Orthorhombic Zr2V3W4Mo from first principles

The starting structure is that of VW (Cmmm), with 1/5 of the W replaced by Mo and 2/5 of the V replaced by Zr in one ordered arrangement.

Method
Structure relaxed by r2SCAN in the program VASP. Relaxed separately: PBEsol (GPAW) and the machine-learned potential MACE-MPA-0.

Computing times, on virtual CPUs of a shared Intel Xeon server
Method | k-points | One run
r2SCAN (VASP) | 13×13×2 | not given
PBEsol (GPAW) | 13×13×2 | 5.7 min on 8 CPUs
LAK (VASP) | 13×13×2 | not given
MACE-MPA-0 | n/a | under 1 s on 1 CPU
One run is the wall time to compute the 10-atom cell from scratch, at fixed geometry with those k-points, plus any analysis of its bands, orbitals and charges, which differs between methods.

The density of states is a broadened average over interpolated bands, and can be 20% or more from the value at the Fermi level itself.

Structure
The crystal is orthorhombic (Cmm2). Its primitive cell in POSCAR format:
Zr2V3W4Mo
1.0
2.3002 0 1.5745
-2.3002 0 1.5745
0 -22.1917 0
V Zr Mo W
3 2 1 4
Direct
0 0 0.7994
0 0 0.3951
0 0 0.2069
0 0 0.0033
0 0 0.5956
0.5 0.5 0.4853
0.5 0.5 0.8918
0.5 0.5 0.7069
0.5 0.5 0.3009
0.5 0.5 0.1147

Stability
At 0 K, MACE-MPA-0 finds no imaginary vibration in a supercell of 40 atoms. In r2SCAN it is unstable against its elements.

Properties
Method | Formation energy (eV/atom) | Volume per atom (Å³) | Bulk modulus (GPa) | Density of states at E_F (states/eV per atom)
r2SCAN | 0.063 | 16.07 | n/a | 0.94
PBEsol | 0.042 | 15.70 | n/a | 0.97
MACE-MPA-0 | 0.061 | 16.45 | 246 | n/a

It has no band gap in r2SCAN, and the states at the Fermi level are mainly V d and W d.